Computed properties of CdFeCoSb2P6O24 (R3)

CdFeCoSb2P6O24 was modelled from CdFe2Sb2P6O24 (R-3) by replacing 50% of the Fe by Co in an ordered pattern. The last PBE run on this cell left a force of 0.24 eV/Å, so it isn't at rest in the electronic state that this run found.

Structure relaxed by PBE in the program VASP. Also run on that structure: local-orbital PBE+U (GPAW; U = 3.3 eV on Co 3d, U = 4.0 eV on Fe 3d). Relaxed separately: the machine-learned potential PET-OMat-S.

Computing times, on virtual CPUs of a shared server
Method | k-points | One run
PBE (VASP) | 3×3×3 | not given
PBE+U (GPAW) | 3×3×3 | 5.8 min on 6 CPUs
PET-OMat-S | n/a | under 1 s on 1 CPU
One run is the wall time to compute the 35-atom cell from scratch, at fixed geometry with those k-points, plus any analysis of its bands, orbitals and charges, which differs between methods.

The formation energy's elemental references include orthorhombic P. The spins were started parallel, and another order may lie lower.

The crystal is trigonal, R3 (No. 146, hexagonal axes), with a = 8.464 Å, c = 22.234 Å. Its sites are O 9b (0.4440, 0.1844, 0.0285), 9b (0.2188, 0.1393, 0.5948), 9b (0.4715, 0.1376, 0.1407), 9b (0.6412, 0.1416, 0.2502), 9b (0.1962, 0.1977, 0.1926), 9b (0.0249, 0.1926, 0.0830), 9b (0.2233, 0.1490, 0.3048), 9b (0.0809, 0.2193, 0.4055); P 9b (0.3740, 0.0459, 0.0827), 9b (0.2941, 0.2881, 0.2506); Co 3a (0, 0, 0.8521); Fe 3a (0, 0, 0.1482); Cd 3a (0, 0, 0.9998); Sb 3a (0, 0, 0.3540), 3a (0, 0, 0.6460).

Property | PBE | PBE+U | PET-OMat-S
Band gap (eV) | 0.16 | 1.29 | n/a
Formation energy (eV/atom) | −1.817 | n/a | n/a
Spin moment per atom (μB) | 0.26 | 0.26 | n/a
Volume per atom (Å³) | 13.14 | n/a | 13.08

The PBE gap is so narrow that the bands may be crossed or inverted. In Quantum ESPRESSO, PBE converged to another spin state.

At 0 K, PET-OMat-S finds no imaginary vibration at the zone centre.